Relaxed structures: Cu6InBi

Biaxial strain was applied to Cu6InBi in the (001) plane. Positive strain is tensile. Indices refer to the conventional cell of the ordered crystal (Pmm2). The atoms and the rest of the lattice relaxed, so that the only stress is the imposed one.

Cu6InBi (Pmm2), +1.2% biaxial strain in the (001) plane, relaxed in PBE (VASP):
{"group": "Pmm2", "cell": {"a": 4.314, "b": 5.745, "c": 5.057}, "sites": [["Bi", "1a", 0, 0, 0.3526], ["Cu", "1b", 0, 0.5, 0.2839], ["Cu", "1c", 0.5, 0, 0.7552], ["Cu", "2g", 0, 0.2578, 0.8496], ["Cu", "2h", 0.5, 0.2791, 0.1368], ["In", "1d", 0.5, 0.5, 0.6357]]}

Cu6InBi (Pmm2), +2.4% biaxial strain in the (001) plane, relaxed in PBE (VASP):
{"group": "Pmm2", "cell": {"a": 4.365, "b": 5.813, "c": 4.974}, "sites": [["Bi", "1a", 0, 0, 0.3484], ["Cu", "1b", 0, 0.5, 0.2887], ["Cu", "1c", 0.5, 0, 0.7544], ["Cu", "2g", 0, 0.2608, 0.8473], ["Cu", "2h", 0.5, 0.2808, 0.1381], ["In", "1d", 0.5, 0.5, 0.6379]]}

Cu6InBi (Pmm2), +3.6% biaxial strain in the (001) plane, relaxed in PBE (VASP):
{"group": "Pmm2", "cell": {"a": 4.417, "b": 5.881, "c": 4.892}, "sites": [["Bi", "1a", 0, 0, 0.3443], ["Cu", "1b", 0, 0.5, 0.2937], ["Cu", "1c", 0.5, 0, 0.7521], ["Cu", "2g", 0, 0.2642, 0.8449], ["Cu", "2h", 0.5, 0.2818, 0.1397], ["In", "1d", 0.5, 0.5, 0.6407]]}

Cu6InBi (Pmm2), +3.6% biaxial strain in the (001) plane, other dimensions held, relaxed in PBE (VASP):
{"group": "Pmm2", "cell": {"a": 4.417, "b": 5.881, "c": 5.141}, "sites": [["Bi", "1a", 0, 0, 0.3535], ["Cu", "1b", 0, 0.5, 0.2739], ["Cu", "1c", 0.5, 0, 0.766], ["Cu", "2g", 0, 0.2545, 0.8528], ["Cu", "2h", 0.5, 0.2839, 0.1336], ["In", "1d", 0.5, 0.5, 0.6338]]}
